Relaxed structures: HfZrS2Se2

A uniaxial stress strained HfZrS2Se2 along [001]. Positive strain is tensile. Indices refer to the conventional cell of the ordered crystal (Cm). On the hexagonal axes of the simpler crystal in which Zr and Hf aren't told apart, [001] is of the type <10-10>. The atoms and the rest of the lattice relaxed, so that the only stress is the imposed one.

HfZrS2Se2 (Cm), +0.75% uniaxial strain along [001], relaxed in PBE+D3(BJ) (VASP):
{"group": "Cm", "cell": {"a": 13.408, "b": 3.669, "c": 6.403, "beta": 118.41}, "sites": [["Hf", "2a", 0.006, 0.5, 0.5056], ["S", "2a", 0.1247, 0, 0.7877], ["S", "2a", 0.1258, 0.5, 0.2967], ["Se", "2a", 0.368, 0.5, 0.2026], ["Se", "2a", 0.3681, 0, 0.7002], ["Zr", "2a", 0.0074, 0, 0.0073]]}

HfZrS2Se2 (Cm), +1.5% uniaxial strain along [001], relaxed in PBE+D3(BJ) (VASP):
{"group": "Cm", "cell": {"a": 13.404, "b": 3.664, "c": 6.451, "beta": 118.52}, "sites": [["Hf", "2a", 0.0059, 0.5, 0.5054], ["S", "2a", 0.1244, 0, 0.7875], ["S", "2a", 0.1255, 0.5, 0.2967], ["Se", "2a", 0.3682, 0.5, 0.2027], ["Se", "2a", 0.3683, 0, 0.7005], ["Zr", "2a", 0.0076, 0, 0.0072]]}

HfZrS2Se2 (Cm), +2.25% uniaxial strain along [001], relaxed in PBE+D3(BJ) (VASP):
{"group": "Cm", "cell": {"a": 13.399, "b": 3.659, "c": 6.499, "beta": 118.64}, "sites": [["Hf", "2a", 0.0059, 0.5, 0.5054], ["S", "2a", 0.1241, 0, 0.7872], ["S", "2a", 0.1252, 0.5, 0.2966], ["Se", "2a", 0.3684, 0.5, 0.2028], ["Se", "2a", 0.3686, 0, 0.7007], ["Zr", "2a", 0.0077, 0, 0.0073]]}

HfZrS2Se2 (Cm), +2.25% uniaxial strain along [001], other dimensions held, relaxed in PBE+D3(BJ) (VASP):
{"group": "Cm", "cell": {"a": 13.476, "b": 3.674, "c": 6.499, "beta": 118.81}, "sites": [["Hf", "2a", 0.0059, 0.5, 0.5064], ["S", "2a", 0.1234, 0, 0.4591], ["S", "2a", 0.1245, 0.5, 0.9519], ["Se", "2a", 0.3691, 0.5, 0.536], ["Se", "2a", 0.3693, 0, 0.0385], ["Zr", "2a", 0.0077, 0, 0.008]]}
